Orthorhombic Ta2HfNbAl2N6 from first principles

Ta2HfNbAl2N6 was built from TaNbVN3 (I4mm; itself made from NbN by substitution) by replacing V by Al, then replacing 50% of the Nb by Hf in an ordered pattern.

We optimised the atoms and lattice with plane-wave PBEsol in VASP, keeping the symmetry. For comparison we relaxed it with the machine-learned potential MACE-MPA-0.

Computing times, on virtual CPUs of a shared server
Method | k-points | One run
PBEsol (VASP) | 8×8×8 | 3 min on 2 CPUs
r2SCAN (VASP) | 8×8×8 | 1.8 min on 12 CPUs
MACE-MPA-0 | n/a | under 1 s on 1 CPU
One run is the wall time to compute the 12-atom cell from scratch, at fixed geometry with those k-points, plus any analysis of its bands, orbitals and charges, which differs between methods.

The density of states is a broadened average over interpolated bands, and can be 20% or more from the value at the Fermi level itself.

Formation energy (eV/atom): PBEsol gives −1.318, MACE-MPA-0 gives −1.124
Volume per atom (Å³): PBEsol gives 10.04, MACE-MPA-0 gives 10.40
Bulk modulus (GPa): MACE-MPA-0 gives 306
Density of states within 0.4 eV of E_F (states/eV per atom): PBEsol gives 0.27

It has no band gap in PBEsol, and the states at the Fermi level are mainly Ta d and Nb d.

At 0 K, MACE-MPA-0 finds it unstable, with imaginary vibration in a supercell of 48 atoms (down to 75i cm⁻¹).

The crystal is orthorhombic (Amm2). Its primitive cell in extended XYZ format, in Å:
12
Lattice="3.0403 3.0403 0 -3.0399 3.0399 0 1.52 -1.52 6.5192" pbc="T T T"
N 0 3.04 0.045
N 0 0 0.008
N 0 3.04 4.55
N 0 0 4.54
N 1.52 1.52 1.993
N -1.52 1.52 1.941
Al 0 3.04 6.516
Al 0 0 6.501
Hf 1.52 1.52 4.312
Nb -1.52 1.52 4.228
Ta 0 3.04 2.241
Ta 0 0 2.239